Relaxed structures: TiO2

In TiO2, every Ti atom was replaced by Si, Ge, Hf or W. Each began in the structure of TiO2, and the atoms and the lattice relaxed within its symmetry.

SiO2 (P42/mnm), relaxed in PBE (GPAW):
{"group": "P4_2/mnm", "cell": {"a": 4.249, "c": 2.704}, "sites": [["O", "4f", 0.1932, 0.8068, 0.5], ["Si", "2a", 0, 0, 0]]}

GeO2 (P42/mnm), held on the lattice of TiO2, relaxed in PBE (GPAW):
{"group": "P4_2/mnm", "cell": {"a": 4.648, "c": 2.97}, "sites": [["Ge", "2a", 0, 0, 0], ["O", "4f", 0.189, 0.8109, 0.5]]}
